Relaxed structures: TiHfCN

Films of TiHfCN with (110) faces were cut to different thicknesses. Each has the bulk's composition, and bare surfaces. Indices refer to the conventional cell of the ordered crystal (P4/mmm). The in-plane lattice was held at the bulk's, and all atoms relaxed.

The (110) surface of TiHfCN (P4/mmm), 4.4 Å film, relaxed in r2SCAN (VASP):
8
Lattice="4.481 0 0 0 4.4227 0 0 0 15.1983" pbc="T T F"
C 2.241 2.211 6.408
Hf 0 2.211 6.506
N 0 0 6.578
Ti 2.241 0 6.648
N 0 2.211 8.62
Ti 2.241 2.211 8.55
Hf 0 0 8.693
C 2.241 0 8.79

The (110) surface of TiHfCN (P4/mmm), 4.4 Å film, relaxed in PBEsol (VASP):
8
Lattice="4.4474 0 0 0 4.3966 0 0 0 15.1983" pbc="T T F"
C 2.224 2.198 6.426
Hf 0 2.198 6.517
N 0 0 6.565
Ti 2.224 0 6.651
Ti 2.224 2.198 8.547
N 0 2.198 8.634
Hf 0 0 8.681
C 2.224 0 8.772

The (110) surface of TiHfCN (P4/mmm), 6.6 Å film, relaxed in r2SCAN (VASP):
12
Lattice="4.481 0 0 0 4.4227 0 0 0 17.3966" pbc="T T F"
C 2.241 2.211 6.449
N 0 0 6.481
Hf 0 2.211 6.543
Ti 2.241 0 6.633
Hf 0 0 8.698
C 2.241 0 8.698
N 0 2.211 8.698
Ti 2.241 2.211 8.698
Ti 2.241 0 10.763
N 0 0 10.915
Hf 0 2.211 10.854
C 2.241 2.211 10.947

The (110) surface of TiHfCN (P4/mmm), 6.6 Å film, relaxed in PBEsol (VASP):
12
Lattice="4.4474 0 0 0 4.3966 0 0 0 17.3966" pbc="T T F"
N 0 0 6.479
C 2.224 2.198 6.473
Ti 2.224 0 6.644
Hf 0 2.198 6.561
Hf 0 0 8.698
C 2.224 0 8.698
N 0 2.198 8.698
Ti 2.224 2.198 8.698
Ti 2.224 0 10.753
Hf 0 2.198 10.836
N 0 0 10.918
C 2.224 2.198 10.923

The (110) surface of TiHfCN (P4/mmm), 8.8 Å film, relaxed in r2SCAN (VASP):
16
Lattice="4.481 0 0 0 4.4227 0 0 0 19.5949" pbc="T T F"
C 2.241 2.211 6.438
N 0 0 6.511
Hf 0 2.211 6.523
Ti 2.241 0 6.636
N 0 2.211 8.617
Hf 0 0 8.72
C 2.241 0 8.663
Ti 2.241 2.211 8.736
Ti 2.241 0 10.859
Hf 0 2.211 10.875
C 2.241 2.211 10.932
N 0 0 10.978
Ti 2.241 2.211 12.958
Hf 0 0 13.072
N 0 2.211 13.084
C 2.241 0 13.157

The (110) surface of TiHfCN (P4/mmm), 8.8 Å film, relaxed in PBEsol (VASP):
16
Lattice="4.4474 0 0 0 4.3966 0 0 0 19.5949" pbc="T T F"
N 0 0 6.515
Hf 0 2.198 6.545
C 2.224 2.198 6.472
Ti 2.224 0 6.655
N 0 2.198 8.63
Hf 0 0 8.728
C 2.224 0 8.673
Ti 2.224 2.198 8.738
Ti 2.224 0 10.857
Hf 0 2.198 10.867
C 2.224 2.198 10.922
N 0 0 10.965
Ti 2.224 2.198 12.94
Hf 0 0 13.05
C 2.224 0 13.123
N 0 2.198 13.08

The (110) surface of TiHfCN (P4/mmm), 11.0 Å film, relaxed in r2SCAN (VASP):
20
Lattice="4.481 0 0 0 4.4227 0 0 0 21.7932" pbc="T T F"
C 2.241 2.211 6.434
N 0 0 6.515
Hf 0 2.211 6.526
Ti 2.241 0 6.633
C 2.241 0 8.65
N 0 2.211 8.632
Hf 0 0 8.731
Ti 2.241 2.211 8.75
N 0 0 10.897
Ti 2.241 0 10.897
Hf 0 2.211 10.897
C 2.241 2.211 10.897
Ti 2.241 2.211 13.043
Hf 0 0 13.062
C 2.241 0 13.143
N 0 2.211 13.161
Ti 2.241 0 15.16
N 0 0 15.278
Hf 0 2.211 15.267
C 2.241 2.211 15.359

The (110) surface of TiHfCN (P4/mmm), 11.0 Å film, relaxed in PBEsol (VASP):
20
Lattice="4.4474 0 0 0 4.3966 0 0 0 21.7932" pbc="T T F"
N 0 0 6.523
C 2.224 2.198 6.477
Hf 0 2.198 6.554
Ti 2.224 0 6.658
N 0 2.198 8.649
Hf 0 0 8.744
C 2.224 0 8.668
Ti 2.224 2.198 8.755
N 0 0 10.897
Ti 2.224 0 10.897
Hf 0 2.198 10.897
C 2.224 2.198 10.897
Hf 0 0 13.049
Ti 2.224 2.198 13.038
C 2.224 0 13.125
N 0 2.198 13.144
Ti 2.224 0 15.135
Hf 0 2.198 15.239
N 0 0 15.27
C 2.224 2.198 15.316
